Relaxed structures: SnGe3

Biaxial strain was applied to SnGe3 in the (0001) plane. Positive strain is tensile. The atoms and the rest of the lattice relaxed, so that the only stress is the imposed one.

SnGe3 (P-3m1), relaxed in PBEsol (our DFT code):
{"group": "P-3m1", "cell": {"a": 4.162, "c": 13.691}, "sites": [["Ge", "2c", 0, 0, 0.0898], ["Ge", "2d", "1/3", "2/3", 0.1455], ["Ge", "2d", "1/3", "2/3", 0.3263], ["Sn", "2c", 0, 0, 0.3974]]}

SnGe3 (P-3m1), relaxed in RPBE (GPAW):
{"group": "P-3m1", "cell": {"a": 4.268, "c": 14.027}, "sites": [["Ge", "2c", 0, 0, 0.0898], ["Ge", "2d", "1/3", "2/3", 0.1461], ["Ge", "2d", "1/3", "2/3", 0.3271], ["Sn", "2c", 0, 0, 0.3973]]}

SnGe3 (P-3m1), relaxed in LDA (CP2K):
{"group": "P-3m1", "cell": {"a": 4.1, "c": 13.471}, "sites": [["Ge", "2c", 0, 0, 0.0899], ["Ge", "2d", "1/3", "2/3", 0.1461], ["Ge", "2d", "1/3", "2/3", 0.3272], ["Sn", "2c", 0, 0, 0.3976]]}

SnGe3 (P-3m1), -1.6% biaxial strain in the (0001) plane, relaxed in PBEsol (our DFT code):
{"group": "P-3m1", "cell": {"a": 4.095, "c": 13.801}, "sites": [["Ge", "2c", 0, 0, 0.089], ["Ge", "2d", "1/3", "2/3", 0.1458], ["Ge", "2d", "1/3", "2/3", 0.3247], ["Sn", "2c", 0, 0, 0.3986]]}

SnGe3 (P-3m1), -1.6% biaxial strain in the (0001) plane, relaxed in RPBE (GPAW):
{"group": "P-3m1", "cell": {"a": 4.2, "c": 14.103}, "sites": [["Ge", "2c", 0, 0, 0.0892], ["Ge", "2d", "1/3", "2/3", 0.1464], ["Ge", "2d", "1/3", "2/3", 0.326], ["Sn", "2c", 0, 0, 0.3981]]}

SnGe3 (P-3m1), -1.6% biaxial strain in the (0001) plane, relaxed in LDA (CP2K):
{"group": "P-3m1", "cell": {"a": 4.034, "c": 13.542}, "sites": [["Ge", "2c", 0, 0, 0.0893], ["Ge", "2d", "1/3", "2/3", 0.1464], ["Ge", "2d", "1/3", "2/3", 0.3261], ["Sn", "2c", 0, 0, 0.3984]]}

SnGe3 (P-3m1), -0.8% biaxial strain in the (0001) plane, relaxed in PBEsol (our DFT code):
{"group": "P-3m1", "cell": {"a": 4.129, "c": 13.744}, "sites": [["Ge", "2c", 0, 0, 0.0894], ["Ge", "2d", "1/3", "2/3", 0.1456], ["Ge", "2d", "1/3", "2/3", 0.3255], ["Sn", "2c", 0, 0, 0.398]]}

SnGe3 (P-3m1), -0.8% biaxial strain in the (0001) plane, relaxed in RPBE (GPAW):
{"group": "P-3m1", "cell": {"a": 4.235, "c": 14.06}, "sites": [["Ge", "2c", 0, 0, 0.0896], ["Ge", "2d", "1/3", "2/3", 0.1463], ["Ge", "2d", "1/3", "2/3", 0.3266], ["Sn", "2c", 0, 0, 0.3976]]}

SnGe3 (P-3m1), -0.8% biaxial strain in the (0001) plane, relaxed in LDA (CP2K):
{"group": "P-3m1", "cell": {"a": 4.067, "c": 13.507}, "sites": [["Ge", "2c", 0, 0, 0.0896], ["Ge", "2d", "1/3", "2/3", 0.1462], ["Ge", "2d", "1/3", "2/3", 0.3266], ["Sn", "2c", 0, 0, 0.398]]}

SnGe3 (P-3m1), +0.8% biaxial strain in the (0001) plane, relaxed in PBEsol (our DFT code):
{"group": "P-3m1", "cell": {"a": 4.195, "c": 13.651}, "sites": [["Ge", "2c", 0, 0, 0.0901], ["Ge", "2d", "1/3", "2/3", 0.1453], ["Ge", "2d", "1/3", "2/3", 0.3269], ["Sn", "2c", 0, 0, 0.397]]}

SnGe3 (P-3m1), +0.8% biaxial strain in the (0001) plane, relaxed in RPBE (GPAW):
{"group": "P-3m1", "cell": {"a": 4.303, "c": 13.99}, "sites": [["Ge", "2c", 0, 0, 0.0901], ["Ge", "2d", "1/3", "2/3", 0.1459], ["Ge", "2d", "1/3", "2/3", 0.3277], ["Sn", "2c", 0, 0, 0.3969]]}

SnGe3 (P-3m1), +0.8% biaxial strain in the (0001) plane, relaxed in LDA (CP2K):
{"group": "P-3m1", "cell": {"a": 4.133, "c": 13.434}, "sites": [["Ge", "2c", 0, 0, 0.0901], ["Ge", "2d", "1/3", "2/3", 0.1459], ["Ge", "2d", "1/3", "2/3", 0.3278], ["Sn", "2c", 0, 0, 0.3973]]}

SnGe3 (P-3m1), +1.6% biaxial strain in the (0001) plane, relaxed in PBEsol (our DFT code):
{"group": "P-3m1", "cell": {"a": 4.228, "c": 13.603}, "sites": [["Ge", "2c", 0, 0, 0.0905], ["Ge", "2d", "1/3", "2/3", 0.1451], ["Ge", "2d", "1/3", "2/3", 0.3277], ["Sn", "2c", 0, 0, 0.3965]]}

SnGe3 (P-3m1), +1.6% biaxial strain in the (0001) plane, relaxed in RPBE (GPAW):
{"group": "P-3m1", "cell": {"a": 4.337, "c": 13.953}, "sites": [["Ge", "2c", 0, 0, 0.0904], ["Ge", "2d", "1/3", "2/3", 0.1458], ["Ge", "2d", "1/3", "2/3", 0.3283], ["Sn", "2c", 0, 0, 0.3965]]}

SnGe3 (P-3m1), +1.6% biaxial strain in the (0001) plane, relaxed in r2SCAN (our DFT code):
{"group": "P-3m1", "cell": {"a": 4.235, "c": 13.644}, "sites": [["Ge", "2c", 0, 0, 0.0902], ["Ge", "2d", "1/3", "2/3", 0.1455], ["Ge", "2d", "1/3", "2/3", 0.3276], ["Sn", "2c", 0, 0, 0.3963]]}

SnGe3 (P-3m1), +1.6% biaxial strain in the (0001) plane, relaxed in LDA (CP2K):
{"group": "P-3m1", "cell": {"a": 4.166, "c": 13.395}, "sites": [["Ge", "2c", 0, 0, 0.0905], ["Ge", "2d", "1/3", "2/3", 0.1458], ["Ge", "2d", "1/3", "2/3", 0.3286], ["Sn", "2c", 0, 0, 0.3969]]}

SnGe3 (P-3m1), +1.6% biaxial strain in the (0001) plane, other dimensions held, relaxed in PBEsol (our DFT code):
{"group": "P-3m1", "cell": {"a": 4.228, "c": 13.69}, "sites": [["Ge", "2c", 0, 0, 0.0903], ["Ge", "2d", "1/3", "2/3", 0.1453], ["Ge", "2d", "1/3", "2/3", 0.3273], ["Sn", "2c", 0, 0, 0.3967]]}

SnGe3 (P-3m1), +1.6% biaxial strain in the (0001) plane, other dimensions held, relaxed in RPBE (GPAW):
{"group": "P-3m1", "cell": {"a": 4.337, "c": 14.027}, "sites": [["Ge", "2c", 0, 0, 0.0903], ["Ge", "2d", "1/3", "2/3", 0.1459], ["Ge", "2d", "1/3", "2/3", 0.3281], ["Sn", "2c", 0, 0, 0.3966]]}

SnGe3 (P-3m1), +1.6% biaxial strain in the (0001) plane, other dimensions held, relaxed in LDA (CP2K):
{"group": "P-3m1", "cell": {"a": 4.166, "c": 13.472}, "sites": [["Ge", "2c", 0, 0, 0.0903], ["Ge", "2d", "1/3", "2/3", 0.146], ["Ge", "2d", "1/3", "2/3", 0.3283], ["Sn", "2c", 0, 0, 0.397]]}
